Relaxed structures: ZnIr2Ge

In ZnIr2Ge, every Zn atom was replaced by Cr, Mn or Ru. Each began in the structure of ZnIr2Ge, and the atoms and the lattice relaxed within its symmetry.

ZnIr2Ge (Fm-3m), relaxed in PBEsol (VASP):
{"group": "Fm-3m", "cell": {"a": 6.032}, "sites": [["Ge", "4b", 0, 0, 0.5], ["Ir", "8c", 0.25, 0.25, 0.25], ["Zn", "4a", 0, 0, 0]]}

ZnIr2Ge (Fm-3m), relaxed in WC (GPAW):
{"group": "Fm-3m", "cell": {"a": 6.041}, "sites": [["Ge", "4b", 0, 0, 0.5], ["Ir", "8c", 0.25, 0.25, 0.25], ["Zn", "4a", 0, 0, 0]]}

ZnIr2Ge (Fm-3m), relaxed in TM (VASP):
{"group": "Fm-3m", "cell": {"a": 6.024}, "sites": [["Ge", "4b", 0, 0, 0.5], ["Ir", "8c", 0.25, 0.25, 0.25], ["Zn", "4a", 0, 0, 0]]}

ZnIr2Ge (Fm-3m), relaxed in LDA (SIESTA):
{"group": "Fm-3m", "cell": {"a": 5.991}, "sites": [["Ge", "4b", 0, 0, 0.5], ["Ir", "8c", 0.25, 0.25, 0.25], ["Zn", "4a", 0, 0, 0]]}

CrIr2Ge (Fm-3m), spin-polarized, unstable to distortion according to a learned potential, relaxed in WC (GPAW):
{"group": "Fm-3m", "cell": {"a": 6.065}, "sites": [["Cr", "4a", 0, 0, 0], ["Ge", "4b", 0, 0, 0.5], ["Ir", "8c", 0.25, 0.25, 0.25]]}

CrIr2Ge (Fm-3m), spin-polarized, unstable to distortion according to a learned potential, relaxed in r2SCAN (GPAW):
{"group": "Fm-3m", "cell": {"a": 6.079}, "sites": [["Cr", "4a", 0, 0, 0], ["Ge", "4b", 0, 0, 0.5], ["Ir", "8c", 0.25, 0.25, 0.25]]}

CrIr2Ge (Fm-3m), spin-polarized, unstable to distortion according to a learned potential, relaxed in TM (VASP):
{"group": "Fm-3m", "cell": {"a": 6.053}, "sites": [["Cr", "4a", 0, 0, 0], ["Ge", "4b", 0, 0, 0.5], ["Ir", "8c", 0.25, 0.25, 0.25]]}

MnIr2Ge (Fm-3m), spin-polarized, unstable to distortion according to a learned potential, relaxed in PBEsol (VASP):
{"group": "Fm-3m", "cell": {"a": 6.052}, "sites": [["Ge", "4b", 0, 0, 0.5], ["Ir", "8c", 0.25, 0.25, 0.25], ["Mn", "4a", 0, 0, 0]]}

MnIr2Ge (Fm-3m), spin-polarized, unstable to distortion according to a learned potential, relaxed in WC (GPAW):
{"group": "Fm-3m", "cell": {"a": 6.067}, "sites": [["Ge", "4b", 0, 0, 0.5], ["Ir", "8c", 0.25, 0.25, 0.25], ["Mn", "4a", 0, 0, 0]]}

MnIr2Ge (Fm-3m), spin-polarized, unstable to distortion according to a learned potential, relaxed in TM (VASP):
{"group": "Fm-3m", "cell": {"a": 6.051}, "sites": [["Ge", "4b", 0, 0, 0.5], ["Ir", "8c", 0.25, 0.25, 0.25], ["Mn", "4a", 0, 0, 0]]}

RuIr2Ge (Fm-3m), spin-polarized, unstable to distortion according to a learned potential, relaxed in WC (GPAW):
{"group": "Fm-3m", "cell": {"a": 6.128}, "sites": [["Ge", "4b", 0, 0, 0.5], ["Ir", "8c", 0.25, 0.25, 0.25], ["Ru", "4a", 0, 0, 0]]}

RuIr2Ge (Fm-3m), spin-polarized, unstable to distortion according to a learned potential, relaxed in r2SCAN (GPAW) (doubtful):
{"group": "Fm-3m", "cell": {"a": 6.164}, "sites": [["Ge", "4b", 0, 0, 0.5], ["Ir", "8c", 0.25, 0.25, 0.25], ["Ru", "4a", 0, 0, 0]]}

RuIr2Ge (Fm-3m), spin-polarized, unstable to distortion according to a learned potential, relaxed in TM (VASP) (doubtful):
{"group": "Fm-3m", "cell": {"a": 6.125}, "sites": [["Ge", "4b", 0, 0, 0.5], ["Ir", "8c", 0.25, 0.25, 0.25], ["Ru", "4a", 0, 0, 0]]}

RuIr2Ge (Fm-3m), spin-polarized, unstable to distortion according to a learned potential, relaxed in LDA (SIESTA):
{"group": "Fm-3m", "cell": {"a": 6.09}, "sites": [["Ge", "4b", 0, 0, 0.5], ["Ir", "8c", 0.25, 0.25, 0.25], ["Ru", "4a", 0, 0, 0]]}

MnIr2Ge (Fm-3m), held on the lattice of ZnIr2Ge, spin-polarized, relaxed in PBEsol (VASP):
{"group": "Fm-3m", "cell": {"a": 6.032}, "sites": [["Ge", "4b", 0, 0, 0.5], ["Ir", "8c", 0.25, 0.25, 0.25], ["Mn", "4a", 0, 0, 0]]}

MnIr2Ge (Fm-3m), held on the lattice of ZnIr2Ge, spin-polarized, relaxed in WC (GPAW):
{"group": "Fm-3m", "cell": {"a": 6.041}, "sites": [["Ge", "4b", 0, 0, 0.5], ["Ir", "8c", 0.25, 0.25, 0.25], ["Mn", "4a", 0, 0, 0]]}

MnIr2Ge (Fm-3m), held on the lattice of ZnIr2Ge, spin-polarized, relaxed in r2SCAN (GPAW):
{"group": "Fm-3m", "cell": {"a": 6.044}, "sites": [["Ge", "4b", 0, 0, 0.5], ["Ir", "8c", 0.25, 0.25, 0.25], ["Mn", "4a", 0, 0, 0]]}

MnIr2Ge (Fm-3m), held on the lattice of ZnIr2Ge, spin-polarized, relaxed in TM (VASP):
{"group": "Fm-3m", "cell": {"a": 6.025}, "sites": [["Ge", "4b", 0, 0, 0.5], ["Ir", "8c", 0.25, 0.25, 0.25], ["Mn", "4a", 0, 0, 0]]}
